Computed properties of La3YAs4 (Pm-3m)

This crystal was derived from YAs (Fm-3m) by replacing 75% of the Y by La in an ordered pattern.

Method
Structure relaxed by PBEsol in the program VASP.

Computing times, on virtual CPUs of a shared server
Method | k-points | One run
PBEsol (VASP) | 6×6×6 | 2.4 min on 1 CPU
One run is the wall time to compute the 8-atom cell from scratch, at fixed geometry with those k-points, plus any analysis of its bands, orbitals and charges, which differs between methods.

The thermal expansion is from quasi-harmonic theory to first order, for the perfect crystal. Against 85 measured crystals, PBEsol's mean coefficient was typically 8% off in insulators and 12% in metals, mostly too low, and one time in ten a quarter off or more. The phonons were computed in supercells, with k-meshes of their own. The heat capacity is that of harmonic phonons and any free electrons at the static lattice, with the work of expansion. Against 97 measured crystals, PBEsol's heat capacity was typically 1.5% off, and one time in ten 5% or more. The entropy is that of harmonic phonons and any free electrons, at the static lattice. Against 85 measured crystals, PBEsol's entropy was typically 2% off, and one time in ten 6% or more. A random alloy would also have an entropy of mixing.

Structure
The crystal is cubic (Pm-3m). Its primitive cell in extended XYZ format, in Å:
8
Lattice="0 0 -6.0287 0 -6.0287 0 -6.0287 0 0" pbc="T T T"
As -3.014 -3.014 -3.014
As 0 0 -3.014
As 0 -3.014 0
As -3.014 0 0
La 0 0 0
La -3.014 -3.014 0
La -3.014 0 -3.014
Y 0 -3.014 -3.014

Stability
At 0 K, PBEsol finds no imaginary vibration at the zone centre. Its PBEsol energy of mixing from YAs and LaAs in the Fm-3m structure is +30 meV/atom.

Properties
Property | PBEsol
Volume per atom (Å³) | 27.39
Mean linear thermal expansion coefficient at 300 K (10⁻⁶/K) | 10.1
Heat capacity at constant pressure at 300 K (J/(K·mol of atoms)) | 24.4
Entropy at 298.15 K (J/(K·mol of atoms)) | 37.9
Bulk modulus (GPa) | 73
Shear modulus (GPa) | 44

It has no band gap in PBEsol.